Relaxed structures: Nd2ZnTiO6

Hydrostatic pressure was applied to Nd2ZnTiO6. The atoms and the lattice relaxed at each pressure.

Nd2ZnTiO6 (P4/mmm), at 5 GPa, spin-polarized, relaxed in PBEsol (VASP):
{"group": "P4/mmm", "cell": {"a": 3.814, "c": 7.797}, "sites": [["Nd", "2h", 0.5, 0.5, 0.2289], ["O", "2e", 0, 0.5, 0.5], ["O", "2f", 0, 0.5, 0], ["O", "2g", 0, 0, 0.2583], ["Ti", "1b", 0, 0, 0.5], ["Zn", "1a", 0, 0, 0]]}

Nd2ZnTiO6 (P4/mmm), at 10 GPa, spin-polarized, relaxed in PBEsol (VASP):
{"group": "P4/mmm", "cell": {"a": 3.788, "c": 7.736}, "sites": [["Nd", "2h", 0.5, 0.5, 0.2296], ["O", "2e", 0, 0.5, 0.5], ["O", "2f", 0, 0.5, 0], ["O", "2g", 0, 0, 0.2578], ["Ti", "1b", 0, 0, 0.5], ["Zn", "1a", 0, 0, 0]]}

Nd2ZnTiO6 (P4/mmm), at 15 GPa, spin-polarized, relaxed in PBEsol (VASP):
{"group": "P4/mmm", "cell": {"a": 3.764, "c": 7.672}, "sites": [["Nd", "2h", 0.5, 0.5, 0.2301], ["O", "2e", 0, 0.5, 0.5], ["O", "2f", 0, 0.5, 0], ["O", "2g", 0, 0, 0.2573], ["Ti", "1b", 0, 0, 0.5], ["Zn", "1a", 0, 0, 0]]}
